Computed properties of Ba6GaBiO2 (P4/mmm)

The starting structure is that of Ca3PbO (Pm-3m), with Ca replaced by Ba and Pb replaced by equal parts of Ga and Bi in one ordered arrangement.

Structure relaxed by r2SCAN in our DFT code. Relaxed separately: PBE (our DFT code) and the machine-learned potential SevenNet-l3i5.

Computing times, on virtual CPUs of a shared Intel Xeon (Granite Rapids) server
Method | k-points | One run
r2SCAN (our DFT code) | 6×6×3 | 56 s on 1 CPU
r2SCAN (VASP) | 6×6×3 | not given
PBE (our DFT code) | 6×6×3 | 26 s on 1 CPU
r2SCAN+rVV10 (our DFT code) | 6×6×3 | 1.7 min on 1 CPU
SevenNet-l3i5 | n/a | under 1 s on 1 CPU
One run is the wall time to compute the 10-atom cell from scratch, at fixed geometry with those k-points, plus any analysis of its bands, orbitals and charges, which differs between methods.

A machine-learned potential finds that this structure, once disturbed, distorts and gains at least 11 meV per atom. The density of states is a broadened average over interpolated bands, and can be 20% or more from the value at the Fermi level itself.

Formation energy (eV/atom): r2SCAN gives −1.533, PBE gives −1.346, SevenNet-l3i5 gives −1.379
Volume per atom (Å³): r2SCAN gives 32.36, PBE gives 32.78, SevenNet-l3i5 gives 34.00
Bulk modulus (GPa): SevenNet-l3i5 gives 29
Density of states within 0.4 eV of E_F (states/eV per atom): r2SCAN gives 0.38, PBE gives 0.48

It has no band gap in r2SCAN, and the states at the Fermi level are mainly Ba d and Ga p.

At 0 K, SevenNet-l3i5 finds it unstable, with imaginary vibration in a supercell of 40 atoms (down to 27i cm⁻¹).

The crystal is tetragonal (P4/mmm). Its primitive cell in JSON:
{"lattice_angstrom": [[5.4492, 0.0, 0.0], [0.0, 5.4492, 0.0], [0.0, 0.0, 10.8975]], "species": ["O", "O", "Ga", "Ba", "Ba", "Ba", "Ba", "Ba", "Ba", "Bi"], "fractional": [[0.5, 0.5, 0.2531], [0.5, 0.5, 0.7469], [0.0, 0.0, 0.0], [0.0, 0.5, 0.2382], [0.5, 0.5, 0.0], [0.5, 0.0, 0.2382], [0.0, 0.5, 0.7618], [0.5, 0.5, 0.5], [0.5, 0.0, 0.7618], [0.0, 0.0, 0.5]]}